Relaxed structures from a DFT study of Mo on Pb's site in Pb2ZrTiO6 (R3m)

They can include metastable forms and reference structures, such as a clean host or a free molecule. Learned potentials proposed many of the starting structures, and made any amorphous part.

A periodic cell (MoO36Pb11Ti6Zr6, charge -3, atomic moments summing to 0.9 μB), relaxed in r2SCAN:
60
Lattice="5.7339 -6.621 -4.7477 -2.867 8.2762 -4.7477 5.7339 6.621 4.7477" pbc="T T T"
O 3.158 0.163 -7.575
O 1.766 2.675 -7.6
O 4.464 2.5 -7.291
Ti 2.833 1.65 -6.336
O 7.317 5.888 -5.473
O 5.645 -1.62 -5.355
O 1.504 5.786 -5.337
O 4.283 0.896 -5.16
O 2.929 3.325 -5.213
O 4.44 5.822 -5.189
Pb 5.477 3.127 -4.995
Pb 2.977 -1.778 -4.789
Mo 7.446 7.612 -4.199
Zr 5.761 -0.006 -3.877
Zr 2.859 4.999 -3.886
Zr 8.468 5.026 -3.912
O 7.256 -0.945 -2.897
O 1.321 4.106 -2.882
O 2.719 6.792 -2.874
O 1.588 9.229 -2.931
O 4.273 -0.919 -2.848
O 5.736 1.712 -2.815
O 4.248 3.938 -2.802
O 7.063 4.161 -2.719
O 4.265 9.083 -2.741
Pb 8.831 1.652 -2.592
Pb 5.581 6.526 -2.584
Pb 5.531 -3.291 -2.495
Pb 3.007 1.832 -2.529
Pb -0.084 6.623 -2.48
Ti 8.609 -1.649 -1.576
Ti 2.778 -1.666 -1.515
Ti -0.011 3.305 -1.524
Ti 5.816 3.271 -1.484
Ti 2.85 8.303 -1.492
O 8.731 0.09 -0.719
O 4.286 2.396 -0.588
O 1.422 2.549 -0.554
O 9.974 2.624 -0.576
O 7.117 7.438 -0.626
O 1.339 7.541 -0.587
O 2.796 9.982 -0.555
O 2.991 -0.078 -0.46
O 7.122 2.424 -0.454
O 4.435 12.294 -0.509
O 5.66 4.81 -0.355
O 4.151 7.535 -0.401
Pb 5.495 0.016 -0.109
Pb 3.025 4.966 -0.067
Pb 5.601 10.041 -0.065
Zr 8.613 1.522 0.839
Zr 2.745 1.629 0.812
Zr 5.816 6.615 0.84
O 3.026 3.423 1.817
O 4.2 5.846 1.803
O 4.332 10.694 1.837
O 8.733 3.392 1.869
O 7.279 5.745 1.937
O 5.665 8.375 1.896
Pb 5.627 3.15 2.124
